Relaxed structures: W2MoReS8

Hydrostatic pressure was applied to W2MoReS8. The atoms and the lattice relaxed at each pressure.

W2MoReS8 (P-6m2), at 0.5 GPa, relaxed in r2SCAN+D3(BJ) (VASP):
{"group": "P-6m2", "cell": {"a": 3.174, "c": 24.366}, "sites": [["Mo", "1e", "2/3", "1/3", 0], ["Re", "1f", "2/3", "1/3", 0.5], ["S", "2h", "1/3", "2/3", 0.0637], ["S", "2h", "1/3", "2/3", 0.4375], ["S", "2i", "2/3", "1/3", 0.1873], ["S", "2i", "2/3", "1/3", 0.3153], ["W", "2h", "1/3", "2/3", 0.2513]]}

W2MoReS8 (P-6m2), at 0.5 GPa, relaxed in rev-vdW-DF2 (Quantum ESPRESSO):
{"group": "P-6m2", "cell": {"a": 3.166, "c": 24.449}, "sites": [["Mo", "1e", "2/3", "1/3", 0], ["Re", "1f", "2/3", "1/3", 0.5], ["S", "2h", "1/3", "2/3", 0.0642], ["S", "2h", "1/3", "2/3", 0.4363], ["S", "2i", "2/3", "1/3", 0.1866], ["S", "2i", "2/3", "1/3", 0.3159], ["W", "2h", "1/3", "2/3", 0.2512]]}

W2MoReS8 (P-6m2), at 1 GPa, relaxed in r2SCAN+D3(BJ) (VASP):
{"group": "P-6m2", "cell": {"a": 3.168, "c": 24.213}, "sites": [["Mo", "1e", "2/3", "1/3", 0], ["Re", "1f", "2/3", "1/3", 0.5], ["S", "2h", "1/3", "2/3", 0.0641], ["S", "2h", "1/3", "2/3", 0.437], ["S", "2i", "2/3", "1/3", 0.1868], ["S", "2i", "2/3", "1/3", 0.3157], ["W", "2h", "1/3", "2/3", 0.2513]]}

W2MoReS8 (P-6m2), at 1 GPa, relaxed in rev-vdW-DF2 (Quantum ESPRESSO):
{"group": "P-6m2", "cell": {"a": 3.161, "c": 24.289}, "sites": [["Mo", "1e", "2/3", "1/3", 0], ["Re", "1f", "2/3", "1/3", 0.5], ["S", "2h", "1/3", "2/3", 0.0647], ["S", "2h", "1/3", "2/3", 0.4358], ["S", "2i", "2/3", "1/3", 0.1861], ["S", "2i", "2/3", "1/3", 0.3163], ["W", "2h", "1/3", "2/3", 0.2511]]}

W2MoReS8 (P-6m2), at 1.5 GPa, relaxed in r2SCAN+D3(BJ) (VASP):
{"group": "P-6m2", "cell": {"a": 3.163, "c": 24.078}, "sites": [["Mo", "1e", "2/3", "1/3", 0], ["Re", "1f", "2/3", "1/3", 0.5], ["S", "2h", "1/3", "2/3", 0.0645], ["S", "2h", "1/3", "2/3", 0.4365], ["S", "2i", "2/3", "1/3", 0.1864], ["S", "2i", "2/3", "1/3", 0.3161], ["W", "2h", "1/3", "2/3", 0.2512]]}

W2MoReS8 (P-6m2), at 1.5 GPa, relaxed in rev-vdW-DF2 (Quantum ESPRESSO):
{"group": "P-6m2", "cell": {"a": 3.156, "c": 24.145}, "sites": [["Mo", "1e", "2/3", "1/3", 0], ["Re", "1f", "2/3", "1/3", 0.5], ["S", "2h", "1/3", "2/3", 0.0651], ["S", "2h", "1/3", "2/3", 0.4353], ["S", "2i", "2/3", "1/3", 0.1856], ["S", "2i", "2/3", "1/3", 0.3166], ["W", "2h", "1/3", "2/3", 0.2511]]}

W2MoReS8 (P-6m2), at 2 GPa, relaxed in r2SCAN+D3(BJ) (VASP):
{"group": "P-6m2", "cell": {"a": 3.158, "c": 23.959}, "sites": [["Mo", "1e", "2/3", "1/3", 0], ["Re", "1f", "2/3", "1/3", 0.5], ["S", "2h", "1/3", "2/3", 0.0648], ["S", "2h", "1/3", "2/3", 0.4361], ["S", "2i", "2/3", "1/3", 0.186], ["S", "2i", "2/3", "1/3", 0.3164], ["W", "2h", "1/3", "2/3", 0.2512]]}

W2MoReS8 (P-6m2), at 2 GPa, relaxed in rev-vdW-DF2 (Quantum ESPRESSO):
{"group": "P-6m2", "cell": {"a": 3.151, "c": 24.019}, "sites": [["Mo", "1e", "2/3", "1/3", 0], ["Re", "1f", "2/3", "1/3", 0.5], ["S", "2h", "1/3", "2/3", 0.0655], ["S", "2h", "1/3", "2/3", 0.4349], ["S", "2i", "2/3", "1/3", 0.1852], ["S", "2i", "2/3", "1/3", 0.3169], ["W", "2h", "1/3", "2/3", 0.251]]}
